Relaxed structures: NbB2

The amount of Y in NbB2 was varied, by putting it in place of one Nb atom in cells of 72, 48 and 24 atoms. In each cell the atoms and the lattice relaxed.

NbB2 (P6/mmm), relaxed in WC (SIESTA):
{"group": "P6/mmm", "cell": {"a": 3.109, "c": 3.29}, "sites": [["B", "2d", "1/3", "2/3", 0.5], ["Nb", "1a", 0, 0, 0]]}

Y substituting for Nb in NbB2 (P6/mmm), 4.17% Y, relaxed in r2SCAN (our DFT code):
{"group": "R-3m", "cell": {"a": 10.759, "c": 20.086}, "sites": [["B", "36i", 0.0001, 0.1664, 0.5833], ["B", "36i", 0.0002, 0.334, 0.0837], ["B", "36i", 0.0002, 0.1666, 0.25], ["B", "36i", 0.0002, 0.1688, 0.0851], ["Nb", "3b", 0, 0, 0.5], ["Nb", "6c", 0, 0, 0.1677], ["Nb", "6c", 0, 0, 0.3334], ["Nb", "9d", 0, 0.5, 0.5], ["Nb", "9e", 0, 0.5, 0], ["Nb", "18h", 0.0014, 0.5007, 0.1656], ["Nb", "18h", 0.002, 0.501, 0.3336], ["Y", "3a", 0, 0, 0]]}

Y substituting for Nb in NbB2 (P6/mmm), 4.17% Y, relaxed in PBEsol (our DFT code):
{"group": "R-3m", "cell": {"a": 10.739, "c": 19.855}, "sites": [["B", "36i", 0, 0.1664, 0.5833], ["B", "36i", 0.0002, 0.334, 0.0836], ["B", "36i", 0.0002, 0.1666, 0.25], ["B", "36i", 0.0002, 0.1687, 0.0851], ["Nb", "3b", 0, 0, 0.5], ["Nb", "6c", 0, 0, 0.1676], ["Nb", "6c", 0, 0, 0.3334], ["Nb", "9d", 0, 0.5, 0.5], ["Nb", "9e", 0, 0.5, 0], ["Nb", "18h", 0.0013, 0.5007, 0.1658], ["Nb", "18h", 0.0016, 0.5008, 0.3335], ["Y", "3a", 0, 0, 0]]}

Y substituting for Nb in NbB2 (P6/mmm), 4.17% Y, relaxed in HSE06 (our DFT code):
{"group": "R-3m", "cell": {"a": 10.737, "c": 19.892}, "sites": [["B", "36i", 0, 0.1664, 0.5833], ["B", "36i", 0.0002, 0.334, 0.0836], ["B", "36i", 0.0002, 0.1687, 0.085], ["B", "36i", 0.0002, 0.1666, 0.25], ["Nb", "3b", 0, 0, 0.5], ["Nb", "6c", 0, 0, 0.1677], ["Nb", "6c", 0, 0, 0.3334], ["Nb", "9d", 0, 0.5, 0.5], ["Nb", "9e", 0, 0.5, 0], ["Nb", "18h", 0.0014, 0.5007, 0.1656], ["Nb", "18h", 0.0017, 0.5009, 0.3336], ["Y", "3a", 0, 0, 0]]}

Y substituting for Nb in NbB2 (P6/mmm), 6.25% Y, relaxed in r2SCAN (our DFT code):
{"group": "Fmmm", "cell": {"a": 10.772, "b": 12.446, "c": 13.417}, "sites": [["B", "16n", 0.1661, 0, 0.3748], ["B", "16n", 0.1688, 0, 0.1279], ["B", "32p", 0.0832, 0.1248, 0.3746], ["B", "32p", 0.0842, 0.1264, 0.1275], ["B", "32p", 0.1666, 0.2496, 0.3744], ["Nb", "4b", 0, 0, 0.5], ["Nb", "8c", 0, 0.25, 0.25], ["Nb", "8h", 0, 0.2479, 0.5], ["Nb", "8i", 0, 0, 0.2518], ["Nb", "16k", 0.25, 0.1267, 0.25], ["Nb", "16o", 0.2481, 0.1255, 0.5], ["Y", "4a", 0, 0, 0]]}

Y substituting for Nb in NbB2 (P6/mmm), 6.25% Y, relaxed in PBEsol (our DFT code):
{"group": "Fmmm", "cell": {"a": 10.752, "b": 12.42, "c": 13.259}, "sites": [["B", "16n", 0.1661, 0, 0.3748], ["B", "16n", 0.1687, 0, 0.1277], ["B", "32p", 0.0832, 0.1249, 0.3747], ["B", "32p", 0.0842, 0.1263, 0.1274], ["B", "32p", 0.1666, 0.2496, 0.3745], ["Nb", "4b", 0, 0, 0.5], ["Nb", "8c", 0, 0.25, 0.25], ["Nb", "8h", 0, 0.2483, 0.5], ["Nb", "8i", 0, 0, 0.2517], ["Nb", "16k", 0.25, 0.1265, 0.25], ["Nb", "16o", 0.2486, 0.1254, 0.5], ["Y", "4a", 0, 0, 0]]}

Y substituting for Nb in NbB2 (P6/mmm), 6.25% Y, relaxed in HSE06 (our DFT code):
{"group": "Fmmm", "cell": {"a": 10.748, "b": 12.42, "c": 13.288}, "sites": [["B", "16n", 0.1661, 0, 0.3748], ["B", "16n", 0.1688, 0, 0.1277], ["B", "32p", 0.0832, 0.1248, 0.3746], ["B", "32p", 0.0842, 0.1264, 0.1274], ["B", "32p", 0.1666, 0.2497, 0.3744], ["Nb", "4b", 0, 0, 0.5], ["Nb", "8c", 0, 0.25, 0.25], ["Nb", "8h", 0, 0.2481, 0.5], ["Nb", "8i", 0, 0, 0.2519], ["Nb", "16k", 0.25, 0.1269, 0.25], ["Nb", "16o", 0.2484, 0.1254, 0.5], ["Y", "4a", 0, 0, 0]]}

Y substituting for Nb in NbB2 (P6/mmm), 12.5% Y, relaxed in r2SCAN (our DFT code):
{"group": "P6/mmm", "cell": {"a": 6.236, "c": 6.774}, "sites": [["B", "4h", "1/3", "2/3", 0.2524], ["B", "12o", 0.1682, 0.3364, 0.2558], ["Nb", "1b", 0, 0, 0.5], ["Nb", "3f", 0, 0.5, 0], ["Nb", "3g", 0, 0.5, 0.5], ["Y", "1a", 0, 0, 0]]}

Y substituting for Nb in NbB2 (P6/mmm), 12.5% Y, relaxed in PBEsol (our DFT code):
{"group": "P6/mmm", "cell": {"a": 6.223, "c": 6.689}, "sites": [["B", "4h", "1/3", "2/3", 0.252], ["B", "12o", 0.1681, 0.3363, 0.2555], ["Nb", "1b", 0, 0, 0.5], ["Nb", "3f", 0, 0.5, 0], ["Nb", "3g", 0, 0.5, 0.5], ["Y", "1a", 0, 0, 0]]}

Y substituting for Nb in NbB2 (P6/mmm), 12.5% Y, relaxed in LDA (GPAW):
{"group": "P6/mmm", "cell": {"a": 6.171, "c": 6.644}, "sites": [["B", "4h", "1/3", "2/3", 0.2521], ["B", "12o", 0.1682, 0.3363, 0.2555], ["Nb", "1b", 0, 0, 0.5], ["Nb", "3f", 0, 0.5, 0], ["Nb", "3g", 0, 0.5, 0.5], ["Y", "1a", 0, 0, 0]]}

Y substituting for Nb in NbB2 (P6/mmm), 12.5% Y, relaxed in HSE06 (our DFT code):
{"group": "P6/mmm", "cell": {"a": 6.221, "c": 6.71}, "sites": [["B", "4h", "1/3", "2/3", 0.2521], ["B", "12o", 0.1682, 0.3364, 0.2556], ["Nb", "1b", 0, 0, 0.5], ["Nb", "3f", 0, 0.5, 0], ["Nb", "3g", 0, 0.5, 0.5], ["Y", "1a", 0, 0, 0]]}

Y substituting for Nb in NbB2 (P6/mmm), 12.5% Y, relaxed in WC (SIESTA):
{"group": "P6/mmm", "cell": {"a": 6.248, "c": 6.691}, "sites": [["B", "4h", "1/3", "2/3", 0.2518], ["B", "12o", 0.1681, 0.3361, 0.2555], ["Nb", "1b", 0, 0, 0.5], ["Nb", "3f", 0, 0.5, 0], ["Nb", "3g", 0, 0.5, 0.5], ["Y", "1a", 0, 0, 0]]}
